Relaxed structures: TiCo4Ge6

Films of TiCo4Ge6 were cut with (001) or (100) faces. Each has the bulk's composition, and bare surfaces. Indices refer to the conventional cell of the ordered crystal (I-42m). The in-plane lattice was held at the bulk's, and all atoms relaxed.

The (001) surface of TiCo4Ge6 (I-42m), 12.7 Å film, relaxed in r2SCAN:
33
Lattice="6.0972 0 0 0 6.0972 0 0 0 25.0958" pbc="T T F"
Ge 5.101 0.996 6.358
Ge 0.996 5.101 6.358
Co 0.975 0.975 7.755
Co 5.122 5.122 7.755
Ge 3.049 0 7.979
Ge 0 3.049 7.979
Ti 3.049 3.049 8.335
Co 4.866 1.231 8.904
Co 1.231 4.866 8.904
Ge 0.952 0.952 10.058
Ge 5.145 5.145 10.058
Ge 4.002 2.095 10.761
Ge 2.095 4.002 10.761
Co 1.896 1.896 11.934
Co 4.201 4.201 11.934
Ti 0 0 12.548
Ge 3.049 0 12.548
Ge 0 3.049 12.548
Co 4.201 1.896 13.162
Co 1.896 4.201 13.162
Ge 2.095 2.095 14.334
Ge 4.002 4.002 14.334
Ge 5.145 0.952 15.038
Ge 0.952 5.145 15.038
Co 1.231 1.231 16.192
Co 4.866 4.866 16.192
Ti 3.049 3.049 16.761
Ge 3.049 0 17.116
Ge 0 3.049 17.116
Co 5.122 0.975 17.341
Co 0.975 5.122 17.341
Ge 0.996 0.996 18.738
Ge 5.101 5.101 18.738

The (001) surface of TiCo4Ge6 (I-42m), 12.7 Å film, relaxed in PBEsol:
33
Lattice="6.0658 0 0 0 6.0658 0 0 0 25.0958" pbc="T T F"
Ge 5.056 1.01 6.364
Ge 1.01 5.056 6.364
Co 0.974 0.974 7.746
Co 5.092 5.092 7.746
Ge 3.033 0 7.993
Ge 0 3.033 7.993
Ti 3.033 3.033 8.331
Co 4.858 1.208 8.911
Co 1.208 4.858 8.911
Ge 0.971 0.971 10.055
Ge 5.095 5.095 10.055
Ge 4.007 2.059 10.767
Ge 2.059 4.007 10.767
Co 1.905 1.905 11.925
Co 4.161 4.161 11.925
Ti 0 0 12.548
Ge 3.033 0 12.548
Ge 0 3.033 12.548
Co 4.161 1.905 13.17
Co 1.905 4.161 13.17
Ge 2.059 2.059 14.329
Ge 4.007 4.007 14.329
Ge 5.095 0.971 15.041
Ge 0.971 5.095 15.041
Co 1.208 1.208 16.184
Co 4.858 4.858 16.184
Ti 3.033 3.033 16.765
Ge 3.033 0 17.102
Ge 0 3.033 17.102
Co 5.092 0.974 17.35
Co 0.974 5.092 17.35
Ge 1.01 1.01 18.732
Ge 5.056 5.056 18.732

The (100) surface of TiCo4Ge6 (I-42m), 9.1 Å film, spin-polarized, relaxed in r2SCAN:
33
Lattice="6.0972 0 0 0 8.4932 0 0 0 21.3109" pbc="T T F"
Co 4.109 0.361 6.478
Ge 2.405 2.077 6.546
Ge 3.692 6.416 6.546
Co 1.989 8.132 6.478
Ge 0 4.247 7.435
Ge 0 0 7.671
Ti 3.049 4.247 7.91
Ge 4.076 1.763 8.514
Ge 2.021 6.731 8.514
Co 1.934 0.649 8.771
Co 4.163 7.845 8.771
Co 4.982 3.634 9.51
Co 1.115 4.859 9.51
Ge 0.974 2.486 9.63
Ge 5.123 6.007 9.63
Ti 0 0 10.655
Ge 3.049 0 10.655
Ge 3.049 4.247 10.655
Ge 5.123 2.486 11.681
Ge 0.974 6.007 11.681
Co 1.115 3.634 11.801
Co 4.982 4.859 11.801
Co 4.163 0.649 12.54
Co 1.934 7.845 12.54
Ge 2.021 1.763 12.797
Ge 4.076 6.731 12.797
Ti 3.049 4.247 13.401
Ge 0 0 13.64
Ge 0 4.247 13.876
Co 1.989 0.361 14.833
Ge 3.692 2.077 14.765
Ge 2.405 6.416 14.765
Co 4.109 8.132 14.833

The (100) surface of TiCo4Ge6 (I-42m), 9.1 Å film, spin-polarized, relaxed in PBEsol:
33
Lattice="6.0658 0 0 0 8.4826 0 0 0 21.3109" pbc="T T F"
Co 4.08 0.484 6.619
Ge 2.218 1.944 6.643
Ge 3.848 6.539 6.643
Co 1.986 7.998 6.619
Ge 0 4.241 7.435
Ge 0 0 7.583
Ti 3.033 4.241 7.881
Ge 4.089 1.766 8.561
Ge 1.977 6.717 8.561
Co 1.917 0.637 8.78
Co 4.149 7.845 8.78
Co 4.954 3.645 9.514
Co 1.112 4.838 9.514
Ge 0.968 2.471 9.635
Ge 5.098 6.012 9.635
Ti 0 0 10.655
Ge 3.033 0 10.655
Ge 3.033 4.241 10.655
Ge 5.098 2.471 11.676
Ge 0.968 6.012 11.676
Co 1.112 3.645 11.797
Co 4.954 4.838 11.797
Co 4.149 0.637 12.531
Co 1.917 7.845 12.531
Ge 1.977 1.766 12.75
Ge 4.089 6.717 12.75
Ti 3.033 4.241 13.43
Ge 0 0 13.727
Ge 0 4.241 13.876
Co 1.986 0.484 14.692
Ge 3.848 1.944 14.668
Ge 2.218 6.539 14.668
Co 4.08 7.998 14.692
